Relaxed structures: Zn2SSe

In Zn2SSe, a fraction x of the S atoms was replaced by Te. Every composition used one cell of 8 atoms with 2 of these sites, and the atoms and the lattice relaxed.

Zn2SSe (Pmc21), relaxed in PBEsol (VASP):
{"group": "Pmc2_1", "cell": {"a": 3.881, "b": 6.723, "c": 6.373}, "sites": [["S", "2b", 0.5, 0.1641, 0.8748], ["Se", "2a", 0, 0.3318, 0.3742], ["Zn", "2a", 0, 0.3226, 0.9915], ["Zn", "2b", 0.5, 0.1568, 0.5095]]}

Zn2SSe (Pmc21), relaxed in WC (GPAW):
{"group": "Pmc2_1", "cell": {"a": 3.875, "b": 6.713, "c": 6.365}, "sites": [["S", "2b", 0.5, 0.1641, 0.875], ["Se", "2a", 0, 0.3317, 0.374], ["Zn", "2a", 0, 0.323, 0.9913], ["Zn", "2b", 0.5, 0.1571, 0.5098]]}

Zn4TeSSe2 (Pm), relaxed in PBEsol (VASP):
{"group": "Pm", "cell": {"a": 6.581, "b": 4.01, "c": 6.943, "beta": 90.0}, "sites": [["S", "1b", 0.6208, 0.5, 0.1743], ["Se", "1a", 0.1241, 0, 0.3256], ["Se", "1a", 0.6266, 0, 0.6618], ["Te", "1b", 0.1309, 0.5, 0.8384], ["Zn", "1a", 0.5003, 0, 0.3245], ["Zn", "1a", 0.9954, 0, 0.6495], ["Zn", "1b", 0.5263, 0.5, 0.8456], ["Zn", "1b", 0.9757, 0.5, 0.1803]]}

Zn4TeSSe2 (Pm), relaxed in WC (GPAW):
{"group": "Pm", "cell": {"a": 6.57, "b": 4.002, "c": 6.932, "beta": 90.0}, "sites": [["S", "1b", 0.3789, 0.5, 0.1741], ["Se", "1a", 0.3737, 0, 0.6616], ["Se", "1a", 0.8758, 0, 0.3259], ["Te", "1b", 0.8692, 0.5, 0.8384], ["Zn", "1a", 0.0049, 0, 0.6501], ["Zn", "1a", 0.4996, 0, 0.3242], ["Zn", "1b", 0.0237, 0.5, 0.1802], ["Zn", "1b", 0.4742, 0.5, 0.8455]]}

Zn2TeSe (Pmc21), relaxed in WC (GPAW):
{"group": "Pmc2_1", "cell": {"a": 4.129, "b": 7.128, "c": 6.779}, "sites": [["Se", "2a", 0, 0.3365, 0.3749], ["Te", "2b", 0.5, 0.1702, 0.8737], ["Zn", "2a", 0, 0.3469, 0.0133], ["Zn", "2b", 0.5, 0.1802, 0.4882]]}
